SrSn3Se4 (Cmmm)

SrSn3Se4 was built from CaSn3Se4 (Cmmm) by replacing Ca by Sr.

How was it computed?
We optimised the atoms and lattice with plane-wave r2SCAN in our DFT code, keeping the symmetry. For comparison we relaxed it with the hybrid HSE06 (VASP) and PBEsol (our DFT code).

Computing times, on virtual CPUs of a shared AMD EPYC server
Method | k-points | One run
r2SCAN (our DFT code) | 4×4×7 | 74 s on 1 CPU
r2SCAN (VASP) | 4×4×7 | not given
PBEsol (our DFT code) | 4×4×7 | 44 s on 1 CPU
MS2 (VASP) | 4×4×7 | not given
r2SCAN-L (VASP) | 4×4×7 | not given
CAM-B3LYP (our DFT code) | 2×2×4 | 64 s on 1 CPU
HSE06 (VASP) | 2×2×4 | not given
One run is the wall time to compute the 8-atom cell from scratch, at fixed geometry with those k-points, plus any analysis of its bands, orbitals and charges, which differs between methods. Semilocal runs correct the energies, forces and stresses of CAM-B3LYP (our DFT code) and HSE06 (VASP) for a coarse k-mesh, and a single run's time leaves them out.

The HSE06 k-mesh is coarse, which can put its gap about 0.1 eV off.

Where are the atoms?
data_SrSn3Se4
_symmetry_space_group_name_H-M 'Cmmm'
_symmetry_Int_Tables_number 65
_cell_length_a 8.643
_cell_length_b 12.207
_cell_length_c 4.312
_cell_angle_alpha 90
_cell_angle_beta 90
_cell_angle_gamma 90
loop_
_atom_site_label
_atom_site_fract_x
_atom_site_fract_y
_atom_site_fract_z
Sr1 0 0 0
Se1 0.2542 0 0.5
Se2 0 0.2523 0
Sn1 0 0.5 0
Sn2 0.25 0.25 0.5

Sr has 6 Se at 3.08 Å; Sn has 6 Se at 3.02 to 3.05 Å.

What is known of its stability?
At 0 K, PBEsol finds it unstable, with imaginary vibration at the zone centre (down to 34i cm⁻¹).

What does the calculation predict?
Band gap (eV): r2SCAN gives 0.00, HSE06 gives 0.20, PBEsol gives 0.00
Formation energy (eV/atom): r2SCAN gives −0.873, HSE06 gives −0.838, PBEsol gives −0.826
Volume per atom (Å³): r2SCAN gives 28.43, HSE06 gives 28.53, PBEsol gives 27.44
Bulk modulus (GPa): PBEsol gives 53
Shear modulus (GPa): PBEsol gives 27
Debye temperature from elasticity (K): PBEsol gives 240

It has no band gap in r2SCAN. CAM-B3LYP typically makes a semiconductor's gap 2.5 eV too wide. The hybrid CAM-B3LYP in our DFT code disagrees on the band gap, giving 2.55 eV. The hybrid HSE06 in our DFT code has no result, as its relaxation didn't settle in 14 steps.